Computed properties of Cs3RbOCl2 (Immm)

Cs3RbOCl2 was built from Rb4OBr2 (I4/mmm) by replacing 75% of the Rb by Cs in an ordered pattern, then replacing Br by Cl.

We optimised the atoms and lattice with plane-wave HSE06 in VASP, keeping the symmetry. We then ran TASK (GPAW) on the result. For comparison we relaxed it with r2SCAN (VASP) and the machine-learned potential MACE-MPA-0.

Computing times, on virtual CPUs of a shared Intel Xeon server
Method | k-points | One run
HSE06 (VASP) | 3×3×3 | not given
r2SCAN (VASP) | 4×4×4 | not given
TASK (GPAW) | 4×4×4 | 19 min on 2 CPUs
DSH (VASP) | 3×3×3 | not given
MACE-MPA-0 | n/a | under 1 s on 1 CPU
One run is the wall time to compute the 7-atom cell from scratch, at fixed geometry with those k-points, plus any analysis of its bands, orbitals and charges, which differs between methods. One run of DSH (VASP) leaves out the run for its permittivity. Semilocal runs correct the energies, forces and stresses of HSE06 (VASP) for a coarse k-mesh, and a single run's time leaves them out.

A machine-learned potential finds that this structure, once disturbed, distorts and gains at least 14 meV per atom. TASK is a meta-GGA for band gaps, whose exchange depends strongly on the kinetic energy density, with LDA correlation. The HSE06 k-mesh is coarse, which can put its gap about 0.05 eV off.

The crystal is orthorhombic (Immm). Its primitive cell in POSCAR format:
Cs3RbOCl2
1.0
0 -5.7336 0
-5.5088 0 0
2.7544 -2.8668 -8.7955
O Cl Cs Rb
1 2 3 1
Direct
0 0 0
0.3636 0.6364 0.2728
0.6364 0.3636 0.7272
0.5 0 0
0.1575 0.8425 0.685
0.8425 0.1575 0.315
0 0.5 0

Rb has 4 Cl at 3.74 and 2 O at 2.75 Å.

Property | Method and value
Band gap (eV) | HSE06 gives 1.73, r2SCAN gives 0.88, TASK gives 3.22
Formation energy (eV/atom) | HSE06 gives −1.558, r2SCAN gives −1.731, MACE-MPA-0 gives −1.608
Volume per atom (Å³) | HSE06 gives 39.69, r2SCAN gives 38.93, MACE-MPA-0 gives 39.05
Bulk modulus (GPa) | MACE-MPA-0 gives 15
Harmonic-mean electron mass (m_e) | r2SCAN gives 0.457
Highest TO phonon at Γ (cm⁻¹) | MACE-MPA-0 gives 204

In HSE06 the gap is direct; the valence edge is mainly O p; the conduction edge is mainly Cs s and Cl s. LDA in the program Quantum ESPRESSO disagrees on the volume per atom, giving 34.61 Å³.

At 0 K, PBEsol in the program VASP finds it unstable, with imaginary vibration at the zone centre (down to 29i cm⁻¹).